Tetragonal CsNaIn2Si2 from first principles

This crystal was derived from KNaAl2Si2 (P4mm) by replacing Al by In, then replacing K by Cs.

How was it computed?
The geometry is from r2SCAN (our DFT code, 500 eV cutoff) under symmetry constraints. Values from the hybrid HSE06 (our DFT code) and PBEsol (our DFT code) follow a separate relaxation.

Computing times, on virtual CPUs of a shared AMD EPYC server
Method | k-points | One run
r2SCAN (our DFT code) | 9×9×5 | 58 s on 1 CPU
r2SCAN (GPAW) | 9×9×5 | not given
PBEsol (our DFT code) | 9×9×5 | 37 s on 1 CPU
r2SCAN+SOC (our DFT code) | 9×9×5 | 89 s on 1 CPU
HSE06 (our DFT code) | 7×7×4 | 54 s on 4 CPUs
HSEsol (our DFT code) | 7×7×4 | 52 s on 4 CPUs
One run is the wall time to compute the 6-atom cell from scratch, at fixed geometry with those k-points, plus any analysis of its bands, orbitals and charges, which differs between methods.

HSE06 tends to make a metal's bands too wide and its moments too large, so a GGA is often nearer to measurement. The density of states is a broadened average over interpolated bands, and can be 20% or more from the value at the Fermi level itself.

Where are the atoms?
{"space_group": "P4mm (No. 99)", "abc_angstrom": [4.511, 4.511, 9.122], "angles": [90, 90, 90], "sites": [["Na", "1b", 0.5, 0.5, 0.3517], ["In", "2c", 0, 0.5, 0.6191], ["Si", "1a", 0, 0, 0.4291], ["Si", "1b", 0.5, 0.5, 0.796], ["Cs", "1a", 0, 0, 0.9939]]}

What does the calculation predict?
Property | r2SCAN | HSE06 | PBEsol
Formation energy (eV/atom) | −0.009 | 0.054 | 0.032
Volume per atom (Å³) | 30.94 | 30.86 | 29.64
Bulk modulus (GPa) | n/a | n/a | 21
Density of states at E_F (states/eV per atom) | 0.16 | 0.13 | 0.17
Shear modulus (GPa) | n/a | n/a | 9

It has no band gap in r2SCAN, and the states at the Fermi level are mainly Si p and In s. It has none in HSE06 or HSEsol either. GAM in the program VASP disagrees on the formation energy, giving 0.256 eV/atom. Local-orbital vdW-DF2 in the program SIESTA disagrees on the volume per atom, giving 34.58 Å³.

What is known of its stability?
At 0 K, PBEsol finds no imaginary vibration at the zone centre, though HSE06 finds it unstable, with imaginary vibration at the zone centre (down to 98i cm⁻¹).